Relaxed structures: IrPtGe4

Films of IrPtGe4 with (110) faces were cut to different thicknesses. Each has the bulk's composition, and bare surfaces. The in-plane lattice was held at the bulk's, and all atoms relaxed.

IrPtGe4 (I41/amd), relaxed in PBEsol:
{"group": "I4_1/amd", "origin": 2, "cell": {"a": 5.94, "c": 11.879}, "sites": [["Ge", "16f", 0.2449, 0, 0.5], ["Ir", "4b", 0, 0.25, 0.375], ["Pt", "4a", 0, 0.25, 0.875]]}

The (110) surface of IrPtGe4 (I41/amd), 4.2 Å film, relaxed in r2SCAN:
12
Lattice="7.2936 -0.0029 0 -2.4334 6.8757 0 0 0 15.1433" pbc="T T F"
Ge 2.473 0.828 6.483
Pt 2.43 3.436 6.5
Ge 2.387 6.045 6.483
Ge 0.143 2.48 6.585
Ge 4.717 4.393 6.585
Ir 0 0 6.809
Ir -1.217 3.438 8.334
Pt 3.647 -0.001 8.643
Ge 5.934 0.955 8.558
Ge -1.073 5.917 8.558
Ge 3.604 2.607 8.66
Ge 1.256 4.265 8.66

The (110) surface of IrPtGe4 (I41/amd), 4.2 Å film, relaxed in PBEsol:
12
Lattice="7.2746 0 0 -2.4243 6.8587 0 0 0 15.1433" pbc="T T F"
Ge 2.466 0.827 6.479
Pt 2.425 3.429 6.5
Ge 2.384 6.031 6.479
Ge 0.147 2.473 6.592
Ge 4.703 4.386 6.592
Ir 0 0 6.797
Ir -1.212 3.429 8.346
Pt 3.637 0 8.644
Ge 5.916 0.956 8.552
Ge -1.065 5.902 8.552
Ge 3.596 2.602 8.664
Ge 1.254 4.257 8.664

The (110) surface of IrPtGe4 (I41/amd), 6.3 Å film, relaxed in r2SCAN:
18
Lattice="7.2936 -0.0029 0 -2.4334 6.8757 0 0 0 17.2434" pbc="T T F"
Ge 2.366 0.865 6.445
Ge 2.494 6.008 6.445
Ge 0.022 2.521 6.522
Ge 4.838 4.352 6.522
Pt 2.43 3.436 6.632
Ir 0 0 6.739
Pt 3.647 -0.001 8.622
Ge 6.048 0.89 8.629
Ge 3.687 2.56 8.614
Ir -1.217 3.438 8.622
Ge 1.173 4.313 8.614
Ge -1.188 5.982 8.629
Ir 2.43 3.436 10.505
Pt 0 0 10.611
Ge 0.061 2.575 10.721
Ge 4.8 4.298 10.721
Ge 2.403 0.917 10.798
Ge 2.457 5.956 10.798

The (110) surface of IrPtGe4 (I41/amd), 6.3 Å film, relaxed in PBEsol:
18
Lattice="7.2746 0 0 -2.4243 6.8587 0 0 0 17.2434" pbc="T T F"
Ge 2.368 0.853 6.449
Ge 2.482 6.006 6.449
Ge 0.013 2.518 6.519
Ge 4.837 4.341 6.519
Pt 2.425 3.429 6.61
Ir 0 0 6.753
Pt 3.637 0 8.622
Ge 6.034 0.89 8.648
Ge 3.678 2.556 8.595
Ir -1.212 3.429 8.622
Ge 1.172 4.303 8.595
Ge -1.183 5.969 8.648
Ir 2.425 3.429 10.49
Pt 0 0 10.633
Ge 0.056 2.578 10.725
Ge 4.794 4.281 10.725
Ge 2.41 0.912 10.794
Ge 2.44 5.946 10.794

The (110) surface of IrPtGe4 (I41/amd), 8.4 Å film, relaxed in r2SCAN:
24
Lattice="7.2936 -0.0029 0 -2.4334 6.8757 0 0 0 19.3435" pbc="T T F"
Ge 2.404 0.836 6.42
Ge 2.457 6.037 6.42
Ge -0.027 2.554 6.508
Ge 4.888 4.319 6.508
Pt 2.43 3.436 6.611
Ir 0 0 6.673
Pt 3.647 -0.001 8.627
Ge 6.073 0.886 8.592
Ge 3.677 2.58 8.615
Ge 1.183 4.293 8.615
Ge -1.212 5.987 8.592
Ir -1.217 3.438 8.672
Pt 0 0 10.716
Ge 0.03 2.581 10.729
Ir 2.43 3.436 10.671
Ge 4.83 4.292 10.729
Ge 2.426 0.888 10.752
Ge 2.434 5.985 10.752
Ir 3.647 -0.001 12.67
Pt -1.217 3.438 12.732
Ge 3.619 2.553 12.835
Ge 1.241 4.32 12.835
Ge 6.05 0.834 12.923
Ge -1.19 6.039 12.923

The (110) surface of IrPtGe4 (I41/amd), 8.4 Å film, relaxed in PBEsol:
24
Lattice="7.2746 0 0 -2.4243 6.8587 0 0 0 19.3435" pbc="T T F"
Ge 2.389 0.844 6.449
Ge 2.461 6.015 6.449
Ge -0.009 2.537 6.526
Ge 4.859 4.321 6.526
Pt 2.425 3.429 6.616
Ir 0 0 6.67
Pt 3.637 0 8.629
Ge 6.059 0.883 8.601
Ge 3.664 2.576 8.625
Ge 1.186 4.282 8.625
Ge -1.209 5.975 8.601
Ir -1.212 3.429 8.658
Pt 0 0 10.714
Ge 2.422 0.883 10.742
Ge 0.027 2.576 10.719
Ir 2.425 3.429 10.686
Ge 4.824 4.282 10.719
Ge 2.428 5.975 10.742
Ir 3.637 0 12.673
Pt -1.212 3.429 12.728
Ge 3.629 2.537 12.818
Ge 1.222 4.321 12.818
Ge 6.026 0.844 12.895
Ge -1.176 6.015 12.895
